CaCdFe5Zn5 (P3m1)

This crystal was built from Ca2Ni5Zn5 (P-3m1; itself made from CaCu5 by substitution) by replacing 50% of the Ca by Cd in an ordered pattern, then replacing Ni by Fe.

The geometry is from PBEsol (420 eV cutoff) under symmetry constraints. Single-point runs followed with r2SCAN. Values from the machine-learned potential MACE-MPA-0 follow a separate relaxation.

Computing times, on virtual CPUs of a shared Intel Xeon (Granite Rapids) server
Method | k-points | One run
PBEsol | 7×7×4 | 68 s on 4 CPUs
r2SCAN | 7×7×4 | 5.7 min on 2 CPUs
MACE-MPA-0 | n/a | under 1 s on 1 CPU
One run is the wall time to compute the 12-atom cell from scratch, at fixed geometry with those k-points, plus any analysis of its bands, orbitals and charges, which differs between methods.

The density of states is a broadened average over interpolated bands, and can be 20% or more from the value at the Fermi level itself. Bulk CaCdFe5Zn5 was computed with parallel spins. At its relaxed geometry under PBEsol, the lower of two antiparallel starts ends within 15 meV per magnetic atom, so the true order is left open.

Property | PBEsol | MACE-MPA-0 | r2SCAN
Formation energy (eV/atom) | 0.106 | 0.087 | n/a
Spin moment per atom (μB) | 0.89 | n/a | 1.01
Volume per atom (Å³) | 14.85 | 15.77 | n/a
Bulk modulus (GPa) | n/a | 76 | n/a
Density of states within 0.4 eV of E_F (states/eV per atom) | 0.75 | n/a | 0.56

It has no band gap in PBEsol, and the states at the Fermi level are mainly Fe d.

At 0 K, MACE-MPA-0 finds no imaginary vibration in a supercell of 48 atoms. In PBEsol it is unstable against its elements.

The crystal is trigonal, P3m1 (No. 156), with a = 4.983 Å, c = 8.285 Å. Its sites are Cd 1a (0, 0, 0.672); Ca 1a (0, 0, 0.273); Fe 1b (1/3, 2/3, 0.741), 1c (2/3, 1/3, 0.269), 3d (0.5008, 0.0015, 0.505); Zn 1c (2/3, 1/3, 0.752), 3d (0.0001, 0.5001, 0.006), 1b (1/3, 2/3, 0.261).